Relaxed structures: La2PbI2

One point defect at a time was put into La2PbI2: La vacancy; Pb vacancy; I-on-Pb antisite. The perfect cell has 35 atoms. Its lattice was held, and the atoms relaxed.

La2PbI2 (R-3m), relaxed in r2SCAN+D3(BJ):
{"group": "R-3m", "cell": {"a": 4.65, "c": 32.583}, "sites": [["I", "6c", 0, 0, 0.2179], ["La", "6c", 0, 0, 0.3889], ["Pb", "3a", 0, 0, 0]]}

A neutral La vacancy in La2PbI2 (R-3m), 35-atom cell, spin-polarized, relaxed in r2SCAN+D3(BJ):
{"group": "R3", "cell": {"a": 12.302, "c": 32.583}, "sites": [["I", "3a", 0, 0, 0.0758], ["I", "3a", 0, 0, 0.6409], ["I", "9b", 0.0429, 0.2357, 0.307], ["I", "9b", 0.0469, 0.2395, 0.7417], ["I", "9b", 0.1364, 0.7152, 0.0749], ["I", "9b", 0.1446, 0.7056, 0.6391], ["La", "3a", 0, 0, 0.2465], ["La", "9b", 0.0416, 0.2373, 0.9117], ["La", "9b", 0.0551, 0.2432, 0.1335], ["La", "9b", 0.138, 0.7141, 0.4662], ["La", "9b", 0.1389, 0.7152, 0.2497], ["Pb", "3a", 0, 0, 0.8558], ["Pb", "9b", 0.044, 0.2209, 0.5233], ["Pb", "9b", 0.1457, 0.7186, 0.8575]]}

A neutral La vacancy in La2PbI2 (R-3m), 35-atom cell, spin-polarized, relaxed in rVV10:
{"group": "R3", "cell": {"a": 12.398, "c": 32.287}, "sites": [["I", "3a", 0, 0, 0.2146], ["I", "3a", 0, 0, 0.6453], ["I", "9b", 0.0424, 0.2353, 0.8806], ["I", "9b", 0.048, 0.24, 0.3109], ["I", "9b", 0.1392, 0.7144, 0.6446], ["I", "9b", 0.1447, 0.7045, 0.2125], ["La", "3a", 0, 0, 0.8194], ["La", "9b", 0.0401, 0.2373, 0.4841], ["La", "9b", 0.0552, 0.2438, 0.7036], ["La", "9b", 0.1384, 0.715, 0.0362], ["La", "9b", 0.1385, 0.7152, 0.8229], ["Pb", "3a", 0, 0, 0.4269], ["Pb", "9b", 0.0432, 0.2172, 0.0942], ["Pb", "9b", 0.1456, 0.7186, 0.4289]]}

A neutral Pb vacancy in La2PbI2 (R-3m), 35-atom cell, relaxed in r2SCAN+D3(BJ):
{"group": "R-3", "cell": {"a": 12.302, "c": 32.583}, "sites": [["I", "6c", 0, 0, 0.2176], ["I", "18f", 0.0431, 0.2382, 0.4486], ["I", "18f", 0.0467, 0.2335, 0.8854], ["La", "6c", 0, 0, 0.3887], ["La", "18f", 0.0473, 0.2383, 0.2776], ["La", "18f", 0.0483, 0.2406, 0.0546], ["Pb", "18f", 0.0491, 0.2398, 0.6667]]}

A neutral Pb vacancy in La2PbI2 (R-3m), 35-atom cell, relaxed in rVV10:
{"group": "R-3", "cell": {"a": 12.398, "c": 32.287}, "sites": [["I", "6c", 0, 0, 0.2155], ["I", "18f", 0.0418, 0.2384, 0.4507], ["I", "18f", 0.0468, 0.2342, 0.883], ["La", "6c", 0, 0, 0.3904], ["La", "18f", 0.0477, 0.2378, 0.0555], ["La", "18f", 0.0478, 0.2388, 0.276], ["Pb", "18f", 0.0493, 0.2395, 0.6668]]}

A neutral I-on-Pb antisite in La2PbI2 (R-3m), 35-atom cell, relaxed in r2SCAN+D3(BJ):
{"group": "R-3", "cell": {"a": 12.302, "c": 32.583}, "sites": [["I", "3a", 0, 0, 0], ["I", "6c", 0, 0, 0.2177], ["I", "18f", 0.047, 0.2332, 0.8855], ["I", "18f", 0.049, 0.2375, 0.45], ["La", "6c", 0, 0, 0.3884], ["La", "18f", 0.0463, 0.2377, 0.2777], ["La", "18f", 0.0505, 0.2509, 0.0564], ["Pb", "18f", 0.0482, 0.2393, 0.6668]]}

A neutral I-on-Pb antisite in La2PbI2 (R-3m), 35-atom cell, relaxed in rVV10:
{"group": "R-3", "cell": {"a": 12.398, "c": 32.287}, "sites": [["I", "3a", 0, 0, 0], ["I", "6c", 0, 0, 0.2155], ["I", "18f", 0.0472, 0.2338, 0.883], ["I", "18f", 0.0484, 0.2379, 0.452], ["La", "6c", 0, 0, 0.39], ["La", "18f", 0.0463, 0.2377, 0.2762], ["La", "18f", 0.0502, 0.2491, 0.0576], ["Pb", "18f", 0.0479, 0.2389, 0.6668]]}
